Computed properties of Sc3CuAu (P2/m)

This crystal was modelled from Sc3Pt2 (P-3m1) by making a 1 + 1 superlattice of Pt and Cu (11-20) planes, then replacing Pt by Au.

We optimised the atoms and lattice with plane-wave r2SCAN in our DFT code, keeping the symmetry. For comparison we relaxed it with the hybrid HSE06 (our DFT code) and PBEsol (our DFT code).

Computing times, on virtual CPUs of a shared AMD EPYC server
Method | k-points | One run
r2SCAN (our DFT code) | 7×5×4 | 63 s on 1 CPU
r2SCAN (VASP) | 7×5×4 | not given
PBEsol (our DFT code) | 7×5×4 | 48 s on 1 CPU
SCAN (VASP) | 7×5×4 | not given
HSE06 (our DFT code) | 7×5×4 | 64 s on 6 CPUs
One run is the wall time to compute the 10-atom cell from scratch, at fixed geometry with those k-points, plus any analysis of its bands, orbitals and charges, which differs between methods.

HSE06 tends to make a metal's bands too wide and its moments too large, so a GGA is often nearer to measurement. The density of states is a broadened average over interpolated bands, and can be 20% or more from the value at the Fermi level itself.

The crystal is monoclinic (P2/m). Its primitive cell in JSON:
{"lattice_angstrom": [[0.0, 0.0, 4.5817], [5.6769, 0.0209, 0.0], [0.0295, 7.9883, 0.0]], "species": ["Sc", "Sc", "Sc", "Sc", "Sc", "Sc", "Cu", "Cu", "Au", "Au"], "fractional": [[0.0, 0.0, 0.0], [0.5, 0.0, 0.5], [0.0, 0.6586, 0.6581], [0.5, 0.6559, 0.1753], [0.0, 0.3414, 0.3419], [0.5, 0.3441, 0.8247], [0.0, 0.1494, 0.6693], [0.0, 0.8506, 0.3307], [0.5, 0.1608, 0.1666], [0.5, 0.8392, 0.8334]]}

Property | r2SCAN | HSE06 | PBEsol
Formation energy (eV/atom) | −0.385 | −0.367 | −0.336
Volume per atom (Å³) | 20.78 | 21.07 | 20.29
Bulk modulus (GPa) | n/a | n/a | 86
Density of states at E_F (states/eV per atom) | 0.78 | 0.55 | 1.05

It has no band gap in r2SCAN, and the states at the Fermi level are mainly Sc d. It has none in HSE06 either.

At 0 K, PBEsol finds no imaginary vibration at the zone centre, though the machine-learned potential PET-OMat-S finds a vibration that is very soft or unstable.